Relaxed structures: IrCo4

A uniaxial stress strained IrCo4 along [100]. Positive strain is tensile. Indices refer to the conventional cell of the ordered crystal (C2/m). On the cubic axes of the simpler crystal in which Co and Ir aren't told apart, [100] is of the type <332>. The atoms and the rest of the lattice relaxed, so that the only stress is the imposed one.

IrCo4 (C2/m), spin-polarized, relaxed in PBEsol (VASP):
{"group": "C2/m", "cell": {"a": 8.321, "b": 2.553, "c": 6.124, "beta": 120.73}, "sites": [["Co", "4i", 0.1029, 0.5, 0.9095], ["Co", "4i", 0.1945, 0, 0.291], ["Ir", "2c", 0, 0, 0.5]]}

IrCo4 (C2/m), -0.8% uniaxial strain along [100], spin-polarized, relaxed in PBEsol (VASP):
{"group": "C2/m", "cell": {"a": 8.254, "b": 2.554, "c": 6.117, "beta": 120.34}, "sites": [["Co", "4i", 0.1028, 0.5, 0.909], ["Co", "4i", 0.1945, 0, 0.2902], ["Ir", "2c", 0, 0, 0.5]]}

IrCo4 (C2/m), -1.6% uniaxial strain along [100], spin-polarized, relaxed in PBEsol (VASP):
{"group": "C2/m", "cell": {"a": 8.188, "b": 2.556, "c": 6.111, "beta": 119.97}, "sites": [["Co", "4i", 0.1027, 0.5, 0.9086], ["Co", "4i", 0.1944, 0, 0.2894], ["Ir", "2c", 0, 0, 0.5]]}

IrCo4 (C2/m), -2.4% uniaxial strain along [100], spin-polarized, relaxed in PBEsol (VASP):
{"group": "C2/m", "cell": {"a": 8.121, "b": 2.557, "c": 6.108, "beta": 119.61}, "sites": [["Co", "4i", 0.1027, 0.5, 0.9082], ["Co", "4i", 0.1943, 0, 0.2885], ["Ir", "2c", 0, 0, 0.5]]}

IrCo4 (C2/m), -2.4% uniaxial strain along [100], other dimensions held, spin-polarized, relaxed in PBEsol (VASP):
{"group": "C2/m", "cell": {"a": 8.121, "b": 2.553, "c": 6.086, "beta": 120.12}, "sites": [["Co", "4i", 0.103, 0.5, 0.9088], ["Co", "4i", 0.194, 0, 0.2892], ["Ir", "2c", 0, 0, 0.5]]}
